Relaxed structures: Cu4Ag3In3Sn2

In Cu4Ag3In3Sn2, a fraction x of the Ag atoms was replaced by Pd. Every composition used one cell of 24 atoms with 6 of these sites, and the atoms and the lattice relaxed.

Cu4Ag3In3Sn2 (Cm), relaxed in r2SCAN:
{"group": "Cm", "cell": {"a": 7.653, "b": 4.403, "c": 14.282, "beta": 100.14}, "sites": [["Ag", "2a", 0.0634, 0.5, 0.6841], ["Ag", "2a", 0.1865, 0, 0.5598], ["Ag", "2a", 0.437, 0, 0.3175], ["Cu", "2a", 0.0004, 0.5, 0.5022], ["Cu", "2a", 0.0024, 0, 0.004], ["Cu", "2a", 0.248, 0.5, 0.2513], ["Cu", "2a", 0.25, 0, 0.744], ["In", "2a", 0.3111, 0, 0.9304], ["In", "2a", 0.3138, 0.5, 0.4434], ["In", "2a", 0.4333, 0.5, 0.7931], ["Sn", "2a", 0.0668, 0, 0.2083], ["Sn", "2a", 0.1874, 0.5, 0.0618]]}

Cu4Ag3In3Sn2 (Cm), relaxed in PBEsol:
{"group": "Cm", "cell": {"a": 7.6, "b": 4.373, "c": 14.161, "beta": 100.15}, "sites": [["Ag", "2a", 0.0636, 0.5, 0.6841], ["Ag", "2a", 0.1863, 0, 0.5593], ["Ag", "2a", 0.4368, 0, 0.3174], ["Cu", "2a", 0.0005, 0.5, 0.5024], ["Cu", "2a", 0.0021, 0, 0.0037], ["Cu", "2a", 0.2483, 0.5, 0.2525], ["Cu", "2a", 0.2499, 0, 0.7431], ["In", "2a", 0.3108, 0, 0.9299], ["In", "2a", 0.3143, 0.5, 0.4445], ["In", "2a", 0.433, 0.5, 0.7918], ["Sn", "2a", 0.067, 0, 0.2092], ["Sn", "2a", 0.1873, 0.5, 0.0622]]}

Cu4Pd3In3Sn2 (Cm), relaxed in r2SCAN (doubtful: the cells may differ in a second way, such as a distortion that only some of them made, so their differences needn't come from the stated change):
{"group": "Cm", "cell": {"a": 7.571, "b": 4.371, "c": 13.942, "beta": 102.54}, "sites": [["Cu", "2a", 0.0141, 0.5, 0.5077], ["Cu", "2a", 0.2259, 0, 0.7335], ["Cu", "2a", 0.2654, 0.5, 0.256], ["Cu", "2a", 0.4948, 0.5, 0.0026], ["In", "2a", 0.2978, 0, 0.9265], ["In", "2a", 0.3257, 0.5, 0.4509], ["In", "2a", 0.4093, 0.5, 0.7756], ["Pd", "2a", 0.0415, 0.5, 0.6861], ["Pd", "2a", 0.1948, 0, 0.55], ["Pd", "2a", 0.4586, 0, 0.3225], ["Sn", "2a", 0.0866, 0, 0.2266], ["Sn", "2a", 0.1856, 0.5, 0.062]]}

Cu4Pd3In3Sn2 (Cm), relaxed in PBEsol (doubtful: the cells may differ in a second way, such as a distortion that only some of them made, so their differences needn't come from the stated change):
{"group": "Cm", "cell": {"a": 7.548, "b": 4.354, "c": 13.821, "beta": 103.28}, "sites": [["Cu", "2a", 0.0061, 0, 0.998], ["Cu", "2a", 0.2305, 0, 0.7429], ["Cu", "2a", 0.2807, 0.5, 0.2685], ["Cu", "2a", 0.4826, 0, 0.4914], ["In", "2a", 0.0958, 0, 0.2251], ["In", "2a", 0.172, 0, 0.5475], ["In", "2a", 0.205, 0.5, 0.0744], ["Pd", "2a", 0.0365, 0.5, 0.6775], ["Pd", "2a", 0.3025, 0.5, 0.4518], ["Pd", "2a", 0.4646, 0, 0.3128], ["Sn", "2a", 0.3135, 0, 0.9377], ["Sn", "2a", 0.4101, 0.5, 0.7723]]}
